Relaxed structures: AgCuHgSnTe4

One point defect at a time was put into AgCuHgSnTe4: Hg-on-Cu antisite; Sn vacancy; Hg vacancy. The perfect cell has 32 atoms. Its lattice was held, and the atoms relaxed.

AgCuHgSnTe4 (I-4), relaxed in r2SCAN+rVV10 (our DFT code):
{"group": "I-4", "cell": {"a": 6.365, "c": 12.416}, "sites": [["Ag", "2a", 0, 0, 0], ["Cu", "2b", 0, 0, 0.5], ["Hg", "2c", 0, 0.5, 0.25], ["Sn", "2d", 0, 0.5, 0.75], ["Te", "8g", 0.2339, 0.7617, 0.613]]}

AgCuHgSnTe4 (I-4), relaxed in LDA (CP2K):
{"group": "I-4", "cell": {"a": 6.3, "c": 12.343}, "sites": [["Ag", "2a", 0, 0, 0], ["Cu", "2b", 0, 0, 0.5], ["Hg", "2c", 0, 0.5, 0.25], ["Sn", "2d", 0, 0.5, 0.75], ["Te", "8g", 0.2354, 0.7615, 0.6126]]}

A neutral Hg-on-Cu antisite in AgCuHgSnTe4 (I-4), 32-atom cell, relaxed in r2SCAN (our DFT code):
{"group": "I-4", "cell": {"a": 9.057, "c": 25.011}, "sites": [["Ag", "4e", 0, 0, 0.2482], ["Ag", "4f", 0, 0.5, 0.0044], ["Cu", "2b", 0, 0, 0.5], ["Cu", "2c", 0, 0.5, 0.25], ["Cu", "2d", 0, 0.5, 0.75], ["Hg", "2a", 0, 0, 0], ["Hg", "8g", 0.2353, 0.2482, 0.3709], ["Sn", "8g", 0.2462, 0.7515, 0.3732], ["Te", "8g", 0.0027, 0.2561, 0.9367], ["Te", "8g", 0.003, 0.265, 0.1939], ["Te", "8g", 0.0037, 0.7658, 0.4433], ["Te", "8g", 0.0037, 0.2621, 0.6955]]}

A neutral Hg-on-Cu antisite in AgCuHgSnTe4 (I-4), 32-atom cell, relaxed in PBEsol (our DFT code):
{"group": "I-4", "cell": {"a": 8.969, "c": 24.744}, "sites": [["Ag", "4e", 0, 0, 0.2484], ["Ag", "4f", 0, 0.5, 0.0043], ["Cu", "2b", 0, 0, 0.5], ["Cu", "2c", 0, 0.5, 0.25], ["Cu", "2d", 0, 0.5, 0.75], ["Hg", "2a", 0, 0, 0], ["Hg", "8g", 0.2371, 0.2481, 0.3712], ["Sn", "8g", 0.2454, 0.751, 0.3731], ["Te", "8g", 0.0008, 0.2641, 0.1947], ["Te", "8g", 0.0013, 0.765, 0.444], ["Te", "8g", 0.0022, 0.2614, 0.6962], ["Te", "8g", 0.0037, 0.2575, 0.9373]]}

A neutral Hg-on-Cu antisite in AgCuHgSnTe4 (I-4), 32-atom cell, relaxed in r2SCAN+rVV10 (our DFT code):
{"group": "I-4", "cell": {"a": 9.002, "c": 24.832}, "sites": [["Ag", "4e", 0, 0, 0.2482], ["Ag", "4f", 0, 0.5, 0.0045], ["Cu", "2b", 0, 0, 0.5], ["Cu", "2c", 0, 0.5, 0.25], ["Cu", "2d", 0, 0.5, 0.75], ["Hg", "2a", 0, 0, 0], ["Hg", "8g", 0.2342, 0.248, 0.3705], ["Sn", "8g", 0.2467, 0.7512, 0.3735], ["Te", "8g", 0.003, 0.2649, 0.194], ["Te", "8g", 0.0032, 0.7658, 0.4435], ["Te", "8g", 0.004, 0.262, 0.6957], ["Te", "8g", 0.0045, 0.2564, 0.9367]]}

A neutral Hg-on-Cu antisite in AgCuHgSnTe4 (I-4), 32-atom cell, relaxed in LDA (CP2K):
{"group": "I-4", "cell": {"a": 8.909, "c": 24.686}, "sites": [["Ag", "4e", 0, 0, 0.2485], ["Ag", "4f", 0, 0.5, 0.0044], ["Cu", "2b", 0, 0, 0.5], ["Cu", "2c", 0, 0.5, 0.25], ["Cu", "2d", 0, 0.5, 0.75], ["Hg", "2a", 0, 0, 0], ["Hg", "8g", 0.2379, 0.2483, 0.3713], ["Sn", "8g", 0.2457, 0.7509, 0.3733], ["Te", "8g", 0.0018, 0.2639, 0.1943], ["Te", "8g", 0.002, 0.7652, 0.4436], ["Te", "8g", 0.0031, 0.2576, 0.9373], ["Te", "8g", 0.0032, 0.2614, 0.6957]]}

A neutral Sn vacancy in AgCuHgSnTe4 (I-4), 32-atom cell, spin-polarized, relaxed in r2SCAN (our DFT code):
{"group": "I-4", "cell": {"a": 9.057, "c": 25.011}, "sites": [["Ag", "8g", 0.2365, 0.7514, 0.3805], ["Cu", "8g", 0.243, 0.2499, 0.3787], ["Hg", "4e", 0, 0, 0.2479], ["Hg", "4f", 0, 0.5, 0.0166], ["Sn", "2a", 0, 0, 0], ["Sn", "2c", 0, 0.5, 0.25], ["Sn", "2d", 0, 0.5, 0.75], ["Te", "8g", 0.0123, 0.7442, 0.179], ["Te", "8g", 0.0128, 0.2513, 0.9341], ["Te", "8g", 0.0141, 0.7477, 0.6813], ["Te", "8g", 0.0189, 0.2219, 0.4402]]}

A neutral Sn vacancy in AgCuHgSnTe4 (I-4), 32-atom cell, spin-polarized, relaxed in PBEsol (our DFT code):
{"group": "I-4", "cell": {"a": 8.969, "c": 24.744}, "sites": [["Ag", "8g", 0.2361, 0.7519, 0.3801], ["Cu", "8g", 0.2411, 0.2483, 0.3793], ["Hg", "4e", 0, 0, 0.2469], ["Hg", "4f", 0, 0.5, 0.0135], ["Sn", "2a", 0, 0, 0], ["Sn", "2c", 0, 0.5, 0.25], ["Sn", "2d", 0, 0.5, 0.75], ["Te", "8g", 0.0119, 0.2534, 0.9328], ["Te", "8g", 0.0124, 0.7453, 0.1774], ["Te", "8g", 0.0133, 0.7509, 0.6805], ["Te", "8g", 0.0164, 0.2205, 0.4413]]}

A neutral Sn vacancy in AgCuHgSnTe4 (I-4), 32-atom cell, spin-polarized, relaxed in r2SCAN+rVV10 (our DFT code):
{"group": "I-4", "cell": {"a": 9.002, "c": 24.832}, "sites": [["Ag", "8g", 0.2344, 0.7517, 0.381], ["Cu", "8g", 0.2426, 0.2486, 0.3791], ["Hg", "4e", 0, 0, 0.247], ["Hg", "4f", 0, 0.5, 0.0167], ["Sn", "2a", 0, 0, 0], ["Sn", "2c", 0, 0.5, 0.25], ["Sn", "2d", 0, 0.5, 0.75], ["Te", "8g", 0.012, 0.2526, 0.9339], ["Te", "8g", 0.0124, 0.7438, 0.1782], ["Te", "8g", 0.0133, 0.7492, 0.6813], ["Te", "8g", 0.0197, 0.2188, 0.4419]]}

A neutral Sn vacancy in AgCuHgSnTe4 (I-4), 32-atom cell, spin-polarized, relaxed in LDA (CP2K):
{"group": "I-4", "cell": {"a": 8.909, "c": 24.686}, "sites": [["Ag", "8g", 0.2362, 0.752, 0.3798], ["Cu", "8g", 0.2405, 0.2482, 0.3792], ["Hg", "4e", 0, 0, 0.247], ["Hg", "4f", 0, 0.5, 0.0125], ["Sn", "2a", 0, 0, 0], ["Sn", "2c", 0, 0.5, 0.25], ["Sn", "2d", 0, 0.5, 0.75], ["Te", "8g", 0.0118, 0.2527, 0.9331], ["Te", "8g", 0.0122, 0.7447, 0.178], ["Te", "8g", 0.013, 0.7503, 0.6809], ["Te", "8g", 0.0158, 0.2192, 0.4419]]}

A neutral Hg vacancy in AgCuHgSnTe4 (I-4), 32-atom cell, relaxed in r2SCAN (our DFT code):
{"group": "I-4", "cell": {"a": 9.057, "c": 25.011}, "sites": [["Ag", "8g", 0.2367, 0.2488, 0.8792], ["Cu", "8g", 0.2422, 0.7493, 0.8775], ["Hg", "2b", 0, 0, 0.5], ["Hg", "2c", 0, 0.5, 0.25], ["Hg", "2d", 0, 0.5, 0.75], ["Sn", "4e", 0, 0, 0.2512], ["Sn", "4f", 0, 0.5, 0.5038], ["Te", "8g", 0.0123, 0.2487, 0.68], ["Te", "8g", 0.0128, 0.7434, 0.4323], ["Te", "8g", 0.014, 0.2452, 0.1815], ["Te", "8g", 0.0183, 0.7623, 0.9394]]}

A neutral Hg vacancy in AgCuHgSnTe4 (I-4), 32-atom cell, relaxed in PBEsol (our DFT code):
{"group": "I-4", "cell": {"a": 8.969, "c": 24.744}, "sites": [["Ag", "8g", 0.2364, 0.2482, 0.8792], ["Cu", "8g", 0.2417, 0.7501, 0.8777], ["Hg", "2b", 0, 0, 0.5], ["Hg", "2c", 0, 0.5, 0.25], ["Hg", "2d", 0, 0.5, 0.75], ["Sn", "4e", 0, 0, 0.2518], ["Sn", "4f", 0, 0.5, 0.5037], ["Te", "8g", 0.0116, 0.2516, 0.6787], ["Te", "8g", 0.0118, 0.7452, 0.4313], ["Te", "8g", 0.0132, 0.2469, 0.1807], ["Te", "8g", 0.0173, 0.7671, 0.9398]]}

A neutral Hg vacancy in AgCuHgSnTe4 (I-4), 32-atom cell, relaxed in r2SCAN+rVV10 (our DFT code):
{"group": "I-4", "cell": {"a": 9.002, "c": 24.832}, "sites": [["Ag", "8g", 0.2346, 0.2482, 0.8797], ["Cu", "8g", 0.2414, 0.75, 0.8778], ["Hg", "2b", 0, 0, 0.5], ["Hg", "2c", 0, 0.5, 0.25], ["Hg", "2d", 0, 0.5, 0.75], ["Sn", "4e", 0, 0, 0.2519], ["Sn", "4f", 0, 0.5, 0.5037], ["Te", "8g", 0.0119, 0.25, 0.6794], ["Te", "8g", 0.0122, 0.7438, 0.4318], ["Te", "8g", 0.0137, 0.2452, 0.1815], ["Te", "8g", 0.019, 0.766, 0.9409]]}

A neutral Hg vacancy in AgCuHgSnTe4 (I-4), 32-atom cell, relaxed in LDA (CP2K):
{"group": "I-4", "cell": {"a": 8.909, "c": 24.686}, "sites": [["Ag", "8g", 0.2365, 0.2481, 0.8791], ["Cu", "8g", 0.2413, 0.7507, 0.8781], ["Hg", "2b", 0, 0, 0.5], ["Hg", "2c", 0, 0.5, 0.25], ["Hg", "2d", 0, 0.5, 0.75], ["Sn", "4e", 0, 0, 0.2521], ["Sn", "4f", 0, 0.5, 0.5037], ["Te", "8g", 0.0114, 0.7443, 0.4317], ["Te", "8g", 0.0118, 0.2512, 0.6788], ["Te", "8g", 0.013, 0.2459, 0.1812], ["Te", "8g", 0.0166, 0.7675, 0.9407]]}
